Relaxed structures: In3B2PAs4

Films of In3B2PAs4 with (100) faces were cut to different thicknesses. Each has the bulk's composition, and bare surfaces. Indices refer to the conventional cell of the ordered crystal (Imm2). On the tetragonal axes of the simpler crystal in which P and As aren't told apart, (100) is of the type {100}. The in-plane lattice was held at the bulk's, and all atoms relaxed.

The (100) surface of In3B2PAs4 (Imm2), 3.8 Å film, relaxed in r2SCAN:
20
Lattice="29.227 0 0 0 3.8402 0 0 0 14.8886" pbc="T T F"
As 9.226 1.92 4.94
P 2.636 1.92 5.642
B 7.423 1.92 5.814
In 4.091 0 6.061
As 25.815 1.92 6.159
As 6.606 0 6.418
In 10.022 0 6.452
In 27.368 0 6.83
B 1.255 1.92 6.893
As 15.159 1.92 7.202
As 0.545 0 7.687
B 15.869 0 7.996
In 12.755 1.92 8.059
In 24.636 1.92 8.437
As 21.22 1.92 8.471
As 11.201 0 8.73
In 18.705 1.92 8.827
B 22.036 0 9.075
P 17.25 0 9.247
As 23.839 0 9.948

The (100) surface of In3B2PAs4 (Imm2), 3.8 Å film, relaxed in PBEsol:
20
Lattice="29.1159 0 0 0 3.8227 0 0 0 14.8886" pbc="T T F"
As 9.306 1.911 4.853
B 7.48 1.911 5.693
P 2.675 1.911 5.832
As 25.593 1.911 6.096
In 4.142 0 6.19
As 6.684 0 6.251
In 9.959 0 6.463
In 27.163 0 6.779
B 1.185 1.911 6.943
As 14.997 1.911 7.225
As 0.439 0 7.664
B 15.743 0 7.945
In 12.605 1.911 8.11
In 24.517 1.911 8.425
As 21.242 1.911 8.637
In 18.7 1.911 8.699
As 11.035 0 8.793
P 17.233 0 9.056
B 22.037 0 9.196
As 23.864 0 10.035

The (100) surface of In3B2PAs4 (Imm2), 5.7 Å film, relaxed in r2SCAN:
30
Lattice="29.227 0 0 0 3.8402 0 0 0 16.7773" pbc="T T F"
As 26.094 1.92 5.991
As 15.411 1.92 6.218
As 20.784 1.92 6.203
As 8.205 1.92 6.423
P 2.459 1.92 6.538
In 27.668 0 6.664
In 4.042 0 6.78
In 9.909 0 6.78
B 21.603 0 6.923
B 16.202 0 6.993
As 0.455 0 8.389
As 6.188 0 8.389
As 12.002 0 8.389
P 17.528 0 8.389
As 23.033 0 8.389
B 1.708 1.92 8.389
B 7.418 1.92 8.389
In 13.883 1.92 8.389
In 19.238 1.92 8.389
In 24.893 1.92 8.389
B 16.202 0 9.784
B 21.603 0 9.854
In 4.042 0 9.998
In 9.909 0 9.997
In 27.668 0 10.113
P 2.459 1.92 10.24
As 8.205 1.92 10.354
As 15.411 1.92 10.56
As 20.784 1.92 10.574
As 26.094 1.92 10.786

The (100) surface of In3B2PAs4 (Imm2), 5.7 Å film, relaxed in PBEsol:
30
Lattice="29.1159 0 0 0 3.8227 0 0 0 16.7773" pbc="T T F"
As 26.001 1.911 5.977
As 15.358 1.911 6.218
As 20.728 1.911 6.221
As 8.118 1.911 6.423
P 2.414 1.911 6.538
In 27.589 0 6.689
In 4.025 0 6.783
In 9.84 0 6.803
B 16.128 0 7.009
B 21.514 0 6.96
As 0.494 0 8.389
As 6.164 0 8.389
As 11.951 0 8.389
P 17.46 0 8.389
As 22.963 0 8.389
B 1.721 1.911 8.389
B 7.367 1.911 8.389
In 13.855 1.911 8.389
In 19.189 1.911 8.389
In 24.864 1.911 8.389
B 16.128 0 9.768
B 21.514 0 9.817
In 4.025 0 9.994
In 9.84 0 9.974
In 27.589 0 10.088
P 2.414 1.911 10.239
As 8.118 1.911 10.355
As 15.358 1.911 10.56
As 20.728 1.911 10.556
As 26.001 1.911 10.8
